Tl4AgAlH8 (Cmmm)

This crystal was derived from Cs4AgInH8 (Cmmm; itself made from Cs2PdH4 by substitution) by replacing Cs by Tl, then replacing In by Al.

PBE: plane-wave DFT (VASP), gave the structure
PET-MAD-S 1.6: machine-learned potential, relaxed for itself

Computing times, on virtual CPUs of a shared server
Method | k-points | One run
PBE (VASP) | 6×6×4 | 2.4 min on 2 CPUs
PET-MAD-S 1.6 | n/a | under 1 s on 1 CPU
One run is the wall time to compute the 14-atom cell from scratch, at fixed geometry with those k-points, plus any analysis of its bands, orbitals and charges, which differs between methods.

The cell's proportions changed by 35% as it relaxed. A machine-learned potential finds that this structure, once disturbed, distorts and gains at least 122 meV per atom. The density of states is a broadened average over interpolated bands, and can be 20% or more from the value at the Fermi level itself.

data_Tl4AgAlH8
_symmetry_space_group_name_H-M 'Cmmm'
_symmetry_Int_Tables_number 65
_cell_length_a 7.973
_cell_length_b 8.282
_cell_length_c 7.805
_cell_angle_alpha 90
_cell_angle_beta 90
_cell_angle_gamma 90
loop_
_atom_site_label
_atom_site_fract_x
_atom_site_fract_y
_atom_site_fract_z
H1 0.2155 0 0
H2 0 0 0.2177
H3 0 0.5 0.2849
H4 0 0.2984 0.5
Ag1 0 0.5 0.5
Al1 0 0 0
Tl1 0.25 0.25 0.2282

Property | Method and value
Formation energy (eV/atom) | PBE gives 0.366, PET-MAD-S 1.6 gives 0.359
Volume per atom (Å³) | PBE gives 18.41, PET-MAD-S 1.6 gives 17.56
Density of states within 0.4 eV of E_F (states/eV per atom) | PBE gives 0.23

It has no band gap in PBE. Local-orbital LDA in the program CP2K disagrees on the volume per atom, giving 15.50 Å³.

At 0 K, PET-MAD-S 1.6 finds it unstable, with imaginary vibration at the zone centre (down to 382i cm⁻¹). In PBE it is unstable against its elements.